Relaxed structures: Mg2AlTaO6

In Mg2AlTaO6, every Mg atom was replaced by Mn, Zn, Ge or Sr. Each began in the structure of Mg2AlTaO6, and the atoms and the lattice relaxed within its symmetry.

Mn2AlTaO6 (Fm-3m), held on the lattice of Mg2AlTaO6, spin-polarized, relaxed in PBEsol (VASP):
{"group": "Fm-3m", "cell": {"a": 7.574}, "sites": [["Al", "4b", 0, 0, 0.5], ["Mn", "8c", 0.25, 0.25, 0.25], ["O", "24e", 0, 0, 0.2572], ["Ta", "4a", 0, 0, 0]]}
